Computed properties of Sn4GeS4Se (R3m)

The starting structure is that of Sn4GeSeTe4 (R3m), with Te replaced by S.

The geometry is from r2SCAN (VASP, 500 eV cutoff) under symmetry constraints. Single-point runs followed with the hybrid HSE06 (VASP). Values from PBEsol (VASP) and the machine-learned potential PET-OMat-S follow a separate relaxation.

Computing times, on virtual CPUs of a shared Intel Xeon server
Method | k-points | One run
r2SCAN (VASP) | 10×10×10 | 5.1 min on 16 CPUs
PBEsol (VASP) | 10×10×10 | 2.8 min on 8 CPUs
HSE06 (VASP) | 5×5×5 | 63 min on 16 CPUs
PET-OMat-S | n/a | under 1 s on 1 CPU
One run is the wall time to compute the 10-atom cell from scratch, at fixed geometry with those k-points, plus any analysis of its bands, orbitals and charges, which differs between methods.

The formation energy's elemental references include the S8 molecule.

Property | Method and value
Band gap (eV) | r2SCAN gives 0.35, HSE06 gives 0.45
Formation energy (eV/atom) | r2SCAN gives −0.351, PBEsol gives −0.409, PET-OMat-S gives −0.381
Volume per atom (Å³) | r2SCAN gives 25.11, PBEsol gives 23.30, PET-OMat-S gives 25.06
Bulk modulus (GPa) | PET-OMat-S gives 36
Harmonic-mean electron mass (m_e) | r2SCAN gives 0.239
Harmonic-mean hole mass (m_e) | r2SCAN gives 0.27

In r2SCAN the gap is nearly direct; the valence edge is mainly S p, Sn s and Sn p.

At 0 K, PET-OMat-S finds no imaginary vibration in a supercell of 40 atoms.

Trigonal, R3m (No. 160, hexagonal axes), with a = 4.033 Å, c = 53.460 Å
S 3a (0, 0, 0.9042), 3a (0, 0, 0.5033), 3a (0, 0, 0.1023), 3a (0, 0, 0.7015)
Ge 3a (0, 0, 0.9982)
Se 3a (0, 0, 0.3067)
Sn 3a (0, 0, 0.5974), 3a (0, 0, 0.1965), 3a (0, 0, 0.7955), 3a (0, 0, 0.3945)

Ge has 3 Se at 2.68 Å.